Relaxed structures: TaNb6N7

Hydrostatic pressure was applied to TaNb6N7. The atoms and the lattice relaxed at each pressure.

TaNb6N7 (R-3), at 3 GPa, relaxed in r2SCAN:
{"group": "R-3", "cell": {"a": 8.298, "c": 7.512}, "sites": [["N", "3b", 0, 0, 0.5], ["N", "18f", 0.0365, 0.8152, 0.1662], ["Nb", "18f", 0.0387, 0.7979, 0.6514], ["Ta", "3a", 0, 0, 0]]}

TaNb6N7 (R-3), at 3 GPa, relaxed in PBEsol:
{"group": "R-3", "cell": {"a": 8.2, "c": 7.519}, "sites": [["N", "3b", 0, 0, 0.5], ["N", "18f", 0.0406, 0.8154, 0.1687], ["Nb", "18f", 0.0442, 0.8013, 0.6563], ["Ta", "3a", 0, 0, 0]]}

TaNb6N7 (R-3), at 6 GPa, relaxed in r2SCAN:
{"group": "R-3", "cell": {"a": 8.271, "c": 7.493}, "sites": [["N", "3b", 0, 0, 0.5], ["N", "18f", 0.0367, 0.8152, 0.1665], ["Nb", "18f", 0.0393, 0.7982, 0.6518], ["Ta", "3a", 0, 0, 0]]}

TaNb6N7 (R-3), at 6 GPa, relaxed in PBEsol:
{"group": "R-3", "cell": {"a": 8.176, "c": 7.499}, "sites": [["N", "3b", 0, 0, 0.5], ["N", "18f", 0.0408, 0.8155, 0.169], ["Nb", "18f", 0.0446, 0.8015, 0.6566], ["Ta", "3a", 0, 0, 0]]}

TaNb6N7 (R-3), at 9 GPa, relaxed in r2SCAN:
{"group": "R-3", "cell": {"a": 8.246, "c": 7.474}, "sites": [["N", "3b", 0, 0, 0.5], ["N", "18f", 0.0369, 0.8153, 0.1668], ["Nb", "18f", 0.0398, 0.7984, 0.6521], ["Ta", "3a", 0, 0, 0]]}

TaNb6N7 (R-3), at 9 GPa, relaxed in PBEsol:
{"group": "R-3", "cell": {"a": 8.153, "c": 7.479}, "sites": [["N", "3b", 0, 0, 0.5], ["N", "18f", 0.0409, 0.8155, 0.1692], ["Nb", "18f", 0.0449, 0.8016, 0.6569], ["Ta", "3a", 0, 0, 0]]}
